Relaxed structures: Ga2AlN3

In Ga2AlN3, every Al atom was replaced by Sc or In. Each began in the structure of Ga2AlN3, and the atoms and the lattice relaxed within its symmetry.

Ga2AlN3 (I-4m2), relaxed in LDA (VASP):
{"group": "I-4m2", "cell": {"a": 3.131, "c": 13.233}, "sites": [["Al", "2a", 0, 0, 0], ["Ga", "4e", 0, 0, 0.335], ["N", "2d", 0, 0.5, 0.75], ["N", "4f", 0, 0.5, 0.0793]]}

Ga2AlN3 (I-4m2), relaxed in optB88-vdW (SIESTA):
{"group": "I-4m2", "cell": {"a": 3.194, "c": 13.497}, "sites": [["Al", "2a", 0, 0, 0], ["Ga", "4e", 0, 0, 0.3354], ["N", "2d", 0, 0.5, 0.75], ["N", "4f", 0, 0.5, 0.0783]]}

Ga2ScN3 (I-4m2), relaxed in PBEsol (Quantum ESPRESSO):
{"group": "I-4m2", "cell": {"a": 3.265, "c": 13.846}, "sites": [["Ga", "4e", 0, 0, 0.3293], ["N", "2d", 0, 0.5, 0.75], ["N", "4f", 0, 0.5, 0.0911], ["Sc", "2a", 0, 0, 0]]}

Ga2ScN3 (I-4m2), relaxed in LDA (VASP):
{"group": "I-4m2", "cell": {"a": 3.236, "c": 13.74}, "sites": [["Ga", "4e", 0, 0, 0.3291], ["N", "2d", 0, 0.5, 0.75], ["N", "4f", 0, 0.5, 0.0917], ["Sc", "2a", 0, 0, 0]]}

Ga2ScN3 (I-4m2), relaxed in optB88-vdW (SIESTA):
{"group": "I-4m2", "cell": {"a": 3.313, "c": 14.018}, "sites": [["Ga", "4e", 0, 0, 0.3297], ["N", "2d", 0, 0.5, 0.75], ["N", "4f", 0, 0.5, 0.0899], ["Sc", "2a", 0, 0, 0]]}

Ga2InN3 (I-4m2), relaxed in LDA (VASP):
{"group": "I-4m2", "cell": {"a": 3.253, "c": 13.963}, "sites": [["Ga", "4e", 0, 0, 0.327], ["In", "2a", 0, 0, 0], ["N", "2d", 0, 0.5, 0.75], ["N", "4f", 0, 0.5, 0.0969]]}

Ga2InN3 (I-4m2), relaxed in optB88-vdW (SIESTA):
{"group": "I-4m2", "cell": {"a": 3.338, "c": 14.315}, "sites": [["Ga", "4e", 0, 0, 0.3269], ["In", "2a", 0, 0, 0], ["N", "2d", 0, 0.5, 0.75], ["N", "4f", 0, 0.5, 0.0967]]}

Ga2ScN3 (I-4m2), held on the lattice of Ga2AlN3, relaxed in PBEsol (Quantum ESPRESSO):
{"group": "I-4m2", "cell": {"a": 3.156, "c": 13.343}, "sites": [["Ga", "4e", 0, 0, 0.3292], ["N", "2d", 0, 0.5, 0.75], ["N", "4f", 0, 0.5, 0.0918], ["Sc", "2a", 0, 0, 0]]}

Ga2ScN3 (I-4m2), held on the lattice of Ga2AlN3, relaxed in LDA (VASP):
{"group": "I-4m2", "cell": {"a": 3.131, "c": 13.233}, "sites": [["Ga", "4e", 0, 0, 0.3291], ["N", "2d", 0, 0.5, 0.75], ["N", "4f", 0, 0.5, 0.0923], ["Sc", "2a", 0, 0, 0]]}

Ga2ScN3 (I-4m2), held on the lattice of Ga2AlN3, relaxed in optB88-vdW (SIESTA):
{"group": "I-4m2", "cell": {"a": 3.194, "c": 13.498}, "sites": [["Ga", "4e", 0, 0, 0.3295], ["N", "2d", 0, 0.5, 0.75], ["N", "4f", 0, 0.5, 0.0909], ["Sc", "2a", 0, 0, 0]]}
